Relaxed structures: Ti2MoN3

Hydrostatic pressure was applied to Ti2MoN3. The atoms and the lattice relaxed at each pressure.

Ti2MoN3 (I4/mmm), unstable to distortion according to a learned potential, relaxed in LAK (VASP):
{"group": "I4/mmm", "cell": {"a": 3.046, "c": 12.947}, "sites": [["Mo", "2a", 0, 0, 0], ["N", "2b", 0, 0, 0.5], ["N", "4e", 0, 0, 0.1716], ["Ti", "4e", 0, 0, 0.3376]]}

Ti2MoN3 (I4/mmm), at 4 GPa, relaxed in PBEsol (VASP):
{"group": "I4/mmm", "cell": {"a": 2.983, "c": 12.654}, "sites": [["Mo", "2a", 0, 0, 0], ["N", "2b", 0, 0, 0.5], ["N", "4e", 0, 0, 0.1699], ["Ti", "4e", 0, 0, 0.3347]]}

Ti2MoN3 (I4/mmm), at 8 GPa, relaxed in PBEsol (VASP):
{"group": "I4/mmm", "cell": {"a": 2.972, "c": 12.605}, "sites": [["Mo", "2a", 0, 0, 0], ["N", "2b", 0, 0, 0.5], ["N", "4e", 0, 0, 0.17], ["Ti", "4e", 0, 0, 0.3346]]}

Ti2MoN3 (I4/mmm), at 12 GPa, relaxed in PBEsol (VASP):
{"group": "I4/mmm", "cell": {"a": 2.961, "c": 12.558}, "sites": [["Mo", "2a", 0, 0, 0], ["N", "2b", 0, 0, 0.5], ["N", "4e", 0, 0, 0.17], ["Ti", "4e", 0, 0, 0.3346]]}

Ti2MoN3 (I4/mmm), at 16 GPa, relaxed in PBEsol (VASP):
{"group": "I4/mmm", "cell": {"a": 2.951, "c": 12.513}, "sites": [["Mo", "2a", 0, 0, 0], ["N", "2b", 0, 0, 0.5], ["N", "4e", 0, 0, 0.1701], ["Ti", "4e", 0, 0, 0.3345]]}

Ti2MoN3 (I4/mmm), at 16 GPa, relaxed in LAK (VASP):
{"group": "I4/mmm", "cell": {"a": 2.997, "c": 12.726}, "sites": [["Mo", "2a", 0, 0, 0], ["N", "2b", 0, 0, 0.5], ["N", "4e", 0, 0, 0.1718], ["Ti", "4e", 0, 0, 0.337]]}

Ti2MoN3 (I4/mmm), at 16 GPa, relaxed in PBE (CP2K):
{"group": "I4/mmm", "cell": {"a": 2.977, "c": 12.619}, "sites": [["Mo", "2a", 0, 0, 0], ["N", "2b", 0, 0, 0.5], ["N", "4e", 0, 0, 0.1703], ["Ti", "4e", 0, 0, 0.3349]]}
